Computed properties of Hf4V2C3N3 (Pm)

This crystal was derived from Hf4Ti2C3N3 (Pm; itself made from HfN by substitution) by replacing Ti by V.

VASP relaxed the cell in PBE, with PBE PAW potentials (C, N, V_sv, Hf_pv), a 520 eV cutoff, Gaussian smearing of 0.1 eV. That geometry also served for r2SCAN (VASP). A copy was also relaxed with the machine-learned potential SevenNet-l3i5.

Computing times, on virtual CPUs of a shared server
Method | k-points | One run
PBE (VASP) | 6×11×4 | 3.8 min on 12 CPUs
r2SCAN (VASP) | 6×11×4 | 8 min on 16 CPUs
SevenNet-l3i5 | n/a | under 1 s on 1 CPU
One run is the wall time to compute the 12-atom cell from scratch, at fixed geometry with those k-points, plus any analysis of its bands, orbitals and charges, which differs between methods.

The formation energy's elemental references include diamond-cubic C. The spins were started parallel, and another order may lie lower.

Property | Method and value
Formation energy (eV/atom) | PBE gives −1.148, SevenNet-l3i5 gives −1.161
Spin moment per atom (μB) | PBE gives 0.02, r2SCAN gives 0.19
Volume per atom (Å³) | PBE gives 11.16, SevenNet-l3i5 gives 11.07
Bulk modulus (GPa) | SevenNet-l3i5 gives 247

It has no band gap in PBE, and the states at the Fermi level are mainly V d.

At 0 K, SevenNet-l3i5 finds no imaginary vibration in a supercell of 48 atoms.

data_Hf4V2C3N3
_symmetry_space_group_name_H-M 'Pm'
_symmetry_Int_Tables_number 6
_cell_length_a 5.499
_cell_length_b 3.172
_cell_length_c 7.678
_cell_angle_alpha 90
_cell_angle_beta 90.34
_cell_angle_gamma 90
loop_
_atom_site_label
_atom_site_fract_x
_atom_site_fract_y
_atom_site_fract_z
C1 0.6729 0 0.1749
C2 0.1611 0.5 0.1685
C3 0.5139 0.5 0.508
N1 0.9913 0 0.5019
N2 0.8309 0.5 0.8269
N3 0.3317 0 0.8283
V1 0.8227 0.5 0.3394
V2 0.675 0 0.6403
Hf1 0.9954 0 0.0075
Hf2 0.505 0.5 0.0027
Hf3 0.3369 0 0.339
Hf4 0.1633 0.5 0.6626